Relaxed structures: Si4Ge3C

In Si4Ge3C, one Si atom in 16 was replaced by Ga or Bi. All runs used one cell of 32 atoms, in which the atoms and the lattice relaxed.

Ga substituting for Si in Si4Ge3C (P-43m), 1 in 16, relaxed in PBE (GPAW):
{"group": "R3m", "cell": {"a": 14.974, "c": 9.244}, "sites": [["C", "3a", 0, 0, 0.0175], ["C", "9b", 0.1669, 0.3338, 0.3314], ["Ga", "3a", 0, 0, 0.7842], ["Ge", "9b", 0.0841, 0.1682, 0.661], ["Ge", "9b", 0.1679, 0.0839, 0.3352], ["Ge", "18c", 0.0003, 0.2492, 0.9986], ["Si", "9b", 0.0001, 0.5, 0.779], ["Si", "9b", 0.0935, 0.1869, 0.4059], ["Si", "9b", 0.1475, 0.0737, 0.0784], ["Si", "18c", 0.0925, 0.4072, 0.4057]]}

Bi substituting for Si in Si4Ge3C (P-43m), 1 in 16, relaxed in PBE (GPAW):
{"group": "R3m", "cell": {"a": 15.064, "c": 9.372}, "sites": [["Bi", "3a", 0, 0, 0.7698], ["C", "3a", 0, 0, 0.0458], ["C", "9b", 0.1675, 0.3349, 0.3284], ["Ge", "9b", 0.0935, 0.1871, 0.6506], ["Ge", "9b", 0.1686, 0.0843, 0.339], ["Ge", "18c", 0.0009, 0.2487, 0.9996], ["Si", "9b", 0, 0.5, 0.7788], ["Si", "9b", 0.0947, 0.1894, 0.3991], ["Si", "9b", 0.1485, 0.0742, 0.0859], ["Si", "18c", 0.0908, 0.4046, 0.4069]]}
